Ti2VS2Se4 (P3m1)

The starting structure is that of TiSe2 (P-3m1), with 1/3 of the Ti replaced by V and 1/3 of the Se replaced by S in one ordered arrangement.

Method
PBE+D3(BJ): plane-wave DFT (GPAW), gave the structure
LDA: plane-wave DFT (VASP), at the PBE+D3(BJ) geometry

Computing times, on virtual CPUs of a shared server
Method | k-points | One run
PBE+D3(BJ) (GPAW) | 11×11×2 | 2.4 min on 8 CPUs
LDA (VASP) | 11×11×2 | not given
One run is the wall time to compute the 9-atom cell from scratch, at fixed geometry with those k-points, plus any analysis of its bands, orbitals and charges, which differs between methods.

The density of states is a broadened average over interpolated bands, and can be 20% or more from the value at the Fermi level itself. The formation energy's elemental references include the S8 molecule. The spins were started parallel, and another order may lie lower. The k-mesh alone can make changes of about 3% in the density of states, so its trend here is hardly resolved.

Structure
The crystal is trigonal (P3m1). Its primitive cell in extended XYZ format, in Å:
9
Lattice="2.9368 0 -1.6956 -2.9368 0 -1.6956 0 17.2713 0" pbc="T T T"
S -0.979 7.238 -1.696
S 0.979 15.816 -1.696
Ti 0 5.856 0
Ti 0 11.541 0
V 0 17.14 0
Se -0.979 1.45 -1.696
Se 0.979 4.229 -1.696
Se 0.979 9.947 -1.696
Se -0.979 13.139 -1.696

Properties
Formation energy (eV/atom): PBE+D3(BJ) gives −1.066
Spin moment per atom (μB): PBE+D3(BJ) gives 0.11, LDA gives 0.08
Volume per atom (Å³): PBE+D3(BJ) gives 19.11
Density of states at E_F (states/eV per atom): PBE+D3(BJ) gives 0.36, LDA gives 0.45

It has no band gap in PBE+D3(BJ), and the states at the Fermi level are mainly V d and Ti d.